Relaxed structures: Sr2InNbO6

In Sr2InNbO6, every In atom was replaced by Ga, Y or Bi. Each began in the structure of Sr2InNbO6, and the atoms and the lattice relaxed within its symmetry.

Sr2BiNbO6 (P4/mmm), held on the lattice of Sr2InNbO6, relaxed in PBEsol (VASP):
{"group": "P4/mmm", "cell": {"a": 4.073, "c": 8.237}, "sites": [["Bi", "1c", 0.5, 0.5, 0], ["Nb", "1d", 0.5, 0.5, 0.5], ["O", "2e", 0, 0.5, 0.5], ["O", "2f", 0, 0.5, 0], ["O", "2h", 0.5, 0.5, 0.269], ["Sr", "2g", 0, 0, 0.2596]]}
